Relaxed structures: NbCu2

Hydrostatic pressure was applied to NbCu2. The atoms and the lattice relaxed at each pressure.

NbCu2 (P6422), at 1.5 GPa, relaxed in PBE (Quantum ESPRESSO):
{"group": "P6_422", "cell": {"a": 4.598, "c": 7.005}, "sites": [["Cu", "6j", 0.1611, 0.3222, 0.5], ["Nb", "3d", 0, 0.5, "5/6"]]}

NbCu2 (P6422), at 3 GPa, relaxed in PBE (Quantum ESPRESSO):
{"group": "P6_422", "cell": {"a": 4.585, "c": 6.981}, "sites": [["Cu", "6j", 0.1611, 0.3221, 0.5], ["Nb", "3d", 0, 0.5, "5/6"]]}

NbCu2 (P6422), at 4.5 GPa, relaxed in PBE (Quantum ESPRESSO):
{"group": "P6_422", "cell": {"a": 4.574, "c": 6.959}, "sites": [["Cu", "6j", 0.161, 0.322, 0.5], ["Nb", "3d", 0, 0.5, "5/6"]]}
